Relaxed structures: LaAc3

The outermost plane of Ac on both faces of a (111) film of LaAc3 was replaced by Sc, Y or Ag. The film has 12 atoms in its cell. They relaxed, at the in-plane lattice that an earlier step gave it.

A (111) film of LaAc3, about 9 Å thick, relaxed in PBEsol:
12
Lattice="7.6863 0 0 -3.8432 6.6566 0 0 0 19.2763" pbc="T T F"
Ac 1.92 1.109 6.567
Ac 5.766 1.109 6.567
Ac 3.843 4.439 6.567
La 0 4.438 6.738
Ac 0 2.219 9.638
La 3.843 2.219 9.638
Ac -1.922 5.547 9.638
Ac 1.922 5.547 9.638
La 0 0 12.538
Ac -1.92 3.329 12.709
Ac 1.92 3.329 12.709
Ac 0 6.655 12.709

A (111) film of LaAc3, about 9 Å thick, with Sc for the outermost Ac, relaxed in PBEsol:
12
Lattice="7.6863 0 0 -3.8432 6.6566 0 0 0 19.1432" pbc="T T F"
La 0 4.438 6.707
Sc 2.192 1.266 6.956
Sc 5.494 1.266 6.956
Sc 3.843 4.125 6.956
Ac 0 2.219 9.572
La 3.843 2.219 9.572
Ac -1.922 5.547 9.572
Ac 1.922 5.547 9.572
Sc 3.843 0.313 12.187
Sc 2.192 3.172 12.187
Sc 5.494 3.172 12.187
La 0 0 12.437

A (111) film of LaAc3, about 9 Å thick, with Y for the outermost Ac, relaxed in PBEsol:
12
Lattice="7.6863 0 0 -3.8432 6.6566 0 0 0 19.1432" pbc="T T F"
La 0 4.438 6.682
Y 1.984 1.145 6.799
Y 5.703 1.145 6.799
Y 3.843 4.366 6.799
Ac 0 2.219 9.572
La 3.843 2.219 9.572
Ac -1.922 5.547 9.572
Ac 1.922 5.547 9.572
Y 3.843 0.072 12.344
Y 1.984 3.293 12.344
Y 5.703 3.293 12.344
La 0 0 12.461

A (111) film of LaAc3, about 9 Å thick, with Ag for the outermost Ac, relaxed in PBEsol:
12
Lattice="7.6863 0 0 -3.8432 6.6566 0 0 0 19.1432" pbc="T T F"
La 0 4.438 6.786
Ag 2.305 1.331 7.181
Ag 5.381 1.331 7.181
Ag 3.843 3.995 7.181
Ac 0 2.219 9.572
La 3.843 2.219 9.572
Ac -1.922 5.547 9.572
Ac 1.922 5.547 9.572
Ag 3.843 0.443 11.962
Ag 2.305 3.107 11.962
Ag 5.381 3.107 11.962
La 0 0 12.358
